Crystal record: Sr3SnSe4 (Pm-3m)

Sr3SnSe4 was modelled from SnSe (Fm-3m) by replacing 75% of the Sn by Sr in an ordered pattern.

We optimised the atoms and lattice with plane-wave PBEsol in Quantum ESPRESSO, keeping the symmetry. We then ran the hybrid HSE06 (VASP) on the result. For comparison we relaxed it with the machine-learned potential PET-OMAD-S and r2SCAN (VASP).

Computing times, on virtual CPUs of a shared Intel Xeon server
Method | k-points | One run
PBEsol (Quantum ESPRESSO) | 4×4×4 | 2.3 min on 2 CPUs
r2SCAN (VASP) | 4×4×4 | not given
MS0 (VASP) | 4×4×4 | not given
PBE0 (VASP) | 2×2×2 | not given
HSE06 (VASP) | 2×2×2 | not given
PET-OMAD-S | n/a | under 1 s on 1 CPU
One run is the wall time to compute the 8-atom cell from scratch, at fixed geometry with those k-points, plus any analysis of its bands, orbitals and charges, which differs between methods.

A machine-learned potential finds that this structure, once disturbed, distorts and gains at least 10 meV per atom.

Band gap (eV): PBEsol gives 0.46, HSE06 gives 0.94, r2SCAN gives 0.71
Formation energy (eV/atom): PBEsol gives −1.653, PET-OMAD-S gives −1.668, r2SCAN gives −1.871
Volume per atom (Å³): PBEsol gives 29.03, PET-OMAD-S gives 28.93, r2SCAN gives 30.17
Bulk modulus (GPa): PBEsol gives 47, PET-OMAD-S gives 48
Harmonic-mean electron mass (m_e): PBEsol gives 0.099, r2SCAN gives 0.125
Harmonic-mean hole mass (m_e): PBEsol gives 0.05, r2SCAN gives 0.08

In PBEsol the gap is direct in this ordered cell; the valence edge is mainly Sn s and Se p; the conduction edge is mainly Sn p. PBE0 typically makes a semiconductor's gap 0.5 eV too wide. The hybrid PBE0 in the program VASP disagrees on the band gap, giving 1.69 eV.

At 0 K, PBEsol finds it unstable, with imaginary vibration at the zone centre (down to 59i cm⁻¹).

Cubic, Pm-3m (No. 221), with a = 6.147 Å
Se 3c (0, 1/2, 1/2), 1a (0, 0, 0)
Sr 3d (0, 0, 1/2)
Sn 1b (1/2, 1/2, 1/2)

Sr has 6 Se at 3.07 Å; Sn has 6 Se at 3.07 Å.